Crystal record: HfZrGeSi3N8 (Pm)

HfZrGeSi3N8 was built from SnGe2Si3N8 (Pm; itself made from Si3N4 by substitution) by replacing Sn by Hf, then replacing 50% of the Ge by Zr in an ordered pattern.

How was it computed?
PBEsol: plane-wave DFT (our DFT code), gave the structure
HSE06@PBE: hybrid DFT (GPAW), at the PBEsol geometry
PET-MAD-S 1.6: machine-learned potential, relaxed for itself

Computing times, on virtual CPUs of a shared Intel Xeon (Granite Rapids) server
Method | k-points | One run
PBEsol (our DFT code) | 4×9×4 | 3 min on 1 CPU
r2SCAN+D3(BJ) (our DFT code) | 4×9×4 | 1.7 min on 1 CPU
HSE06@PBE (GPAW) | 2×5×2 | not given
PET-MAD-S 1.6 | n/a | under 1 s on 1 CPU
One run is the wall time to compute the 14-atom cell from scratch, at fixed geometry with those k-points, plus any analysis of its bands, orbitals and charges, which differs between methods.

The HSE06@PBE k-mesh misses a band edge, which was reached by a step of 0.20 eV along the PBEsol bands.

Where are the atoms?
The crystal is monoclinic (Pm). Its primitive cell in fractional coordinates:
a, b, c = 8.535, 3.1, 7.772 Å; α, β, γ = 90°, 122.3°, 90°
N 0.3344 0 0.6338
N 0.7007 0.5 0.3421
N 0.9628 0 0.7252
N 0.3714 0.5 0.9997
N 0.6261 0.5 0.661
N 0.274 0 0.2599
N 0.0217 0.5 0.3229
N 0.7031 0 0.0203
Si 0.1535 0 0.3797
Si 0.5731 0 0.7492
Si 0.7735 0.5 0.1726
Zr 0.2433 0 0.8308
Ge 0.8317 0.5 0.6187
Hf 0.4306 0.5 0.2842

What is known of its stability?
At 0 K, PBEsol finds it unstable against strain.

What does the calculation predict?
Method | Band gap (eV) | Formation energy (eV/atom) | Volume per atom (Å³) | Mean static permittivity
PBEsol | 2.19 | −0.949 | 12.42 | 12.0
HSE06@PBE | 3.58 | n/a | n/a | n/a
PET-MAD-S 1.6 | n/a | −1.051 | 12.42 | n/a

In PBEsol the gap is indirect; the valence edge is mainly N p.